Relaxed structures: ZrSnSe4

In a sheet of ZrSnSe4, a fraction x of the Sn atoms was replaced by Pt. Every composition used one cell of 12 atoms with 2 of these sites, and the atoms and the in-plane lattice relaxed.

A sheet of ZrSnSe4, relaxed in LDA (Quantum ESPRESSO):
12
Lattice="3.7102 6.59 0 -7.4204 0 0 0 0 16.196" pbc="T T F"
Se -5.565 1.046 6.513
Se -1.855 1.046 6.513
Se -3.71 4.397 6.524
Se 0 4.397 6.524
Zr -3.71 0 8.098
Zr 0 0 8.098
Sn -1.855 3.295 8.098
Sn 1.855 3.295 8.098
Se -3.71 2.193 9.672
Se 0 2.193 9.672
Se -1.855 5.544 9.683
Se 1.855 5.544 9.683

A sheet of Zr2SnPtSe8, unstable to distortion according to a learned potential, relaxed in LDA (Quantum ESPRESSO):
12
Lattice="3.7069 6.3447 0 -7.4138 0 0 0 0 16.2103" pbc="T T F"
Se -1.853 0.923 6.49
Se -5.56 1.158 6.55
Se -3.807 4.118 6.588
Se 0.1 4.118 6.588
Zr -3.707 0 8.105
Zr 0 0 8.105
Sn -1.853 3.172 8.105
Pt 1.853 3.172 8.105
Se -3.807 2.226 9.622
Se 0.1 2.226 9.622
Se 1.853 5.187 9.66
Se -1.853 5.421 9.72

A sheet of ZrPtSe4, relaxed in LDA (Quantum ESPRESSO):
12
Lattice="3.687 5.9532 0 -7.374 0 0 0 0 16.191" pbc="T T F"
Se -5.53 1.017 6.481
Se -1.843 1.017 6.481
Se -3.687 3.772 6.583
Se 0 3.772 6.583
Zr -3.687 0 8.096
Zr 0 0 8.096
Pt -1.843 2.977 8.096
Pt 1.843 2.977 8.096
Se -3.687 2.181 9.608
Se 0 2.181 9.608
Se -1.843 4.936 9.71
Se 1.843 4.936 9.71
